Relaxed structures: In2Al2PAs3

One point defect at a time was put into In2Al2PAs3: P vacancy; Al vacancy (next to 1 As and 3 P); O interstitial. The perfect cell has 32 atoms. Its lattice was held, and the atoms relaxed.

A neutral P vacancy in In2Al2PAs3 (R3m), 32-atom cell, relaxed in LDA (VASP):
{"group": "R3m", "cell": {"a": 8.176, "c": 40.17}, "sites": [["Al", "3a", 0, 0, 0.1875], ["Al", "3a", 0, 0, 0.685], ["Al", "9b", 0.1703, 0.3407, 0.5233], ["Al", "9b", 0.1778, 0.3557, 0.0165], ["As", "3a", 0, 0, 0.2477], ["As", "3a", 0, 0, 0.5056], ["As", "3a", 0, 0, 0.7453], ["As", "9b", 0.0002, 0.5001, 0.5018], ["As", "9b", 0.0005, 0.5002, 0.744], ["As", "9b", 0.184, 0.3679, 0.5847], ["In", "3a", 0, 0, 0.4381], ["In", "3a", 0, 0, 0.9619], ["In", "9b", 0.1667, 0.3335, 0.7699], ["In", "9b", 0.1713, 0.3426, 0.269], ["P", "9b", 0.1684, 0.3367, 0.3329]]}

A neutral Al vacancy (next to 1 As and 3 P) in In2Al2PAs3 (R3m), 32-atom cell, relaxed in LDA (VASP):
{"group": "R3m", "cell": {"a": 8.176, "c": 40.17}, "sites": [["Al", "3a", 0, 0, 0.1873], ["Al", "9b", 0.0011, 0.5006, 0.1894], ["Al", "9b", 0.003, 0.5015, 0.6892], ["As", "3a", 0, 0, 0.2494], ["As", "3a", 0, 0, 0.5032], ["As", "3a", 0, 0, 0.6943], ["As", "9b", 0.0037, 0.5018, 0.5034], ["As", "9b", 0.0099, 0.505, 0.7496], ["As", "9b", 0.1667, 0.3334, 0.5835], ["In", "3a", 0, 0, 0.4372], ["In", "3a", 0, 0, 0.9415], ["In", "9b", 0.0462, 0.5231, 0.4374], ["In", "9b", 0.1667, 0.3335, 0.2747], ["P", "3a", 0, 0, 0.0046], ["P", "9b", 0.1667, 0.3334, 0.3382]]}

A neutral O interstitial in In2Al2PAs3 (R3m), 32-atom cell, relaxed in LDA (VASP):
33
Lattice="8.1758 0 0 -4.0879 -7.0805 0 4.0879 2.3602 -13.3901" pbc="T T T"
In 4.103 -4.637 -10.981
In 2.048 -1.126 -10.956
In 0.018 -4.684 -10.941
In 6.127 -1.151 -10.946
As 2.056 -3.484 -9.973
As 6.158 -3.501 -9.954
As 8.171 0.083 -10.011
As 4.089 0.034 -9.943
Al 6.371 -3.246 -7.556
Al 8.129 0.245 -7.6
Al 2.05 -3.464 -7.55
Al 4.151 -0.153 -7.524
As 1.964 -5.816 -6.783
As 4.187 -2.473 -6.778
As 8.361 -2.04 -6.793
O -1.252 -4.645 -6.739
As 2.105 0.804 -6.578
In 2.031 -5.875 -4.174
In -0.027 -2.384 -4.223
In 4.164 -2.408 -4.171
In -2.072 -6.121 -3.988
As 4.104 -4.764 -3.167
As -0.054 -4.743 -3.222
As 6.158 -1.156 -3.188
As 2.063 -1.402 -3.093
Al 0.005 -4.706 -0.784
Al 6.15 -1.177 -0.755
Al 4.094 -4.73 -0.738
Al 2.067 -1.217 -0.696
P 2.051 -3.564 -0.07
P 6.137 -3.533 -0.099
P 0.023 -0.012 -0.083
P 4.106 0.018 -0.116
